Relaxed structures: ScTe

The crystal structure of ScTe was changed from NiAs type to P-6m2 or P4/nmm. The composition was held, and the atoms and the lattice relaxed within each structure's symmetry.

ScTe (P63/mmc), relaxed in r2SCAN+SOC (our DFT code):
{"group": "P6_3/mmc", "cell": {"a": 4.16, "c": 6.862}, "sites": [["Sc", "2a", 0, 0, 0], ["Te", "2c", "1/3", "2/3", 0.25]]}

ScTe (P63/mmc), relaxed in SCAN+rVV10 (VASP):
{"group": "P6_3/mmc", "cell": {"a": 4.142, "c": 6.858}, "sites": [["Sc", "2a", 0, 0, 0], ["Te", "2c", "1/3", "2/3", 0.25]]}

ScTe (P4/nmm), relaxed in r2SCAN (our DFT code):
{"group": "P4/nmm", "origin": 2, "cell": {"a": 4.017, "c": 6.363}, "sites": [["Sc", "2c", 0.25, 0.25, 0.8263], ["Te", "2c", 0.25, 0.25, 0.2848]]}

ScTe (P4/nmm), relaxed in r2SCAN+SOC (our DFT code):
{"group": "P4/nmm", "origin": 2, "cell": {"a": 4.015, "c": 6.371}, "sites": [["Sc", "2c", 0.25, 0.25, 0.8268], ["Te", "2c", 0.25, 0.25, 0.2848]]}

ScTe (P4/nmm), relaxed in SCAN+rVV10 (VASP):
{"group": "P4/nmm", "origin": 2, "cell": {"a": 3.999, "c": 6.283}, "sites": [["Sc", "2c", 0.25, 0.25, 0.8258], ["Te", "2c", 0.25, 0.25, 0.2903]]}
